Hf4In (Immm)

This crystal was derived from Ti4In (Immm) by replacing Ti by Hf.

Structure relaxed by r2SCAN in the program VASP. Also run on that structure: v2-sregTM (VASP). Relaxed separately: PBEsol (VASP) and the machine-learned potential PET-OMat-S.

Computing times, on virtual CPUs of a shared Intel Xeon server
Method | k-points | One run
r2SCAN (VASP) | 11×11×11 | 3.4 min on 4 CPUs
PBEsol (VASP) | 11×11×11 | 2.1 min on 2 CPUs
v2-sregTM (VASP) | 11×11×11 | 8.4 min on 4 CPUs
PET-OMat-S | n/a | under 1 s on 1 CPU
One run is the wall time to compute the 5-atom cell from scratch, at fixed geometry with those k-points, plus any analysis of its bands, orbitals and charges, which differs between methods.

v2-sregTM is a simplified and regularised form of Tao and Mo's meta-GGA. The density of states is a broadened average over interpolated bands, and can be 20% or more from the value at the Fermi level itself.

The crystal is orthorhombic (Immm). Its primitive cell in extended XYZ format, in Å:
5
Lattice="-3.2767 0 0 0 4.3044 0 1.6384 -2.1522 -7.83" pbc="T T T"
Hf -1.638 2.152 -4.627
Hf 0 0 -3.203
Hf -1.638 2.152 -1.576
Hf 0 0 -6.254
In 0 0 0

Method | Formation energy (eV/atom) | Volume per atom (Å³) | Bulk modulus (GPa) | Density of states within 0.4 eV of E_F (states/eV per atom)
r2SCAN | −0.102 | 22.09 | n/a | 0.90
PBEsol | −0.090 | 21.49 | n/a | 1.04
PET-OMat-S | −0.076 | 22.32 | 99 | n/a
v2-sregTM | n/a | n/a | n/a | 0.99

It has no band gap in r2SCAN, and the states at the Fermi level are mainly Hf d.

At 0 K, PET-OMat-S finds no imaginary vibration in a supercell of 40 atoms.